Magnetic moments of CsKNi2F6 (P4/mmm)

The starting structure is that of KMnF3 (P21/m), with Mn replaced by Ni, and the K on one of its sites replaced by Cs.

VASP relaxed the atoms and the lattice in PBE+U, with PBE PAW potentials (F, K_sv, Ni_pv, Cs_sv), a 520 eV cutoff, Gaussian smearing of 0.05 eV, U = 6.2 eV on Ni d and 4×3×4 k-points along the computed cell's own vectors. r2SCAN was run once at that geometry, with no U, from the same starting spins. The spins are collinear and spin–orbit coupling is left out, so no moment has an orbital part. An atom's moment is the part within a sphere round it, so the atoms' moments needn't add up to the cell's. In a test, such moments on V to Ni lay typically 0.2 to 0.4 μB from measured ordered moments. In a test, a search of spin orders like the one below ended with antiparallel spins for three in four known antiferromagnets, and with parallel ones for seven in eight ferromagnets.

Computing times, on virtual CPUs of a shared Intel Xeon server
Method | k-points | Work | Runs | Total CPU time
PBE+U (VASP) | 4×3×4 | 1 cell of 20 atoms, relaxed | 5 | 88 min
r2SCAN (VASP) | 4×3×4 | 1 cell of 20 atoms, fixed geometry | 1 | 46 min
A total includes any relaxation, mostly from another method's geometry, and further runs for band edges, spin states, other properties or references, whose cells and meshes can differ.

The PBE+U formation energy is against the pure elements, each relaxed by the same method but with no U on Ni. It includes the fitted corrections of Wang et al. (2021) that the Materials Project uses: −0.462 eV for each F and −2.541 eV for each Ni. In a test on known compounds, such values lay typically 0.05 eV per atom from measured enthalpies, and over 0.18 in one case of ten. It doesn't show whether the crystal is stable against other compounds.

Property | Method and value
Net spin moment of the 20-atom cell | PBE+U gives 0.00 μB, r2SCAN gives 0.00 μB
Formation energy | PBE+U gives −2.616 eV/atom
Volume | PBE+U gives 14.29 Å³ per atom

In PBE+U the state given has antiparallel spins that cancel, and a gap at the computed k-points. Its spins started with sizes of 3 μB on Ni. The crystal was first relaxed from a start with parallel spins, and two other patterns of signs were then tried at that geometry. The lower lay 37 meV per atom of Ni below the first state, so it was relaxed in its turn and is the one given. The first had parallel spins, with a net moment of 8.00 μB for this cell. An order that wasn't tried may lie lower. The relaxation kept the symmetry of the atoms and their starting spins. Any distortions of under 0.02 Å were then averaged out. The crystal started in the space group P21/m and ended in P4/mmm. That change may belong to this one state at 0 K, and need not be seen in a sample.

The crystal is tetragonal (P4/mmm). Its 20-atom cell in JSON:
{"lattice_angstrom": [[5.8819, 0.0, 0.0014], [0.0, 8.2606, 0.0], [-0.0014, 0.0, 5.8819]], "species": ["F", "F", "F", "F", "F", "F", "F", "F", "F", "F", "F", "F", "K", "K", "Ni", "Ni", "Ni", "Ni", "Cs", "Cs"], "fractional": [[0.0, 0.25, 0.0], [0.0, 0.75, 0.0], [0.5, 0.25, 0.5], [0.5, 0.75, 0.5], [0.7398, 0.0, 0.7602], [0.2602, 0.0, 0.2398], [0.2602, 0.5, 0.2398], [0.7398, 0.5, 0.7602], [0.2602, 0.0, 0.7602], [0.7398, 0.0, 0.2398], [0.7398, 0.5, 0.2398], [0.2602, 0.5, 0.7602], [0.5, 0.25, 0.0], [0.5, 0.75, 0.0], [0.0, 0.0, 0.0], [0.0, 0.5, 0.0], [0.5, 0.0, 0.5], [0.5, 0.5, 0.5], [0.0, 0.25, 0.5], [0.0, 0.75, 0.5]]}

Spin moments in μB, in the same order of atoms:
PBE+U: 0.00 0.00 0.00 0.00 0.00 0.00 0.00 0.00 0.00 0.00 0.00 0.00 0.00 0.00 1.83 −1.83 −1.83 1.83 0.00 0.00
r2SCAN: 0.00 0.00 0.00 0.00 0.00 0.00 0.00 0.00 0.00 0.00 0.00 0.00 0.00 0.00 1.74 −1.74 −1.74 1.74 0.00 0.00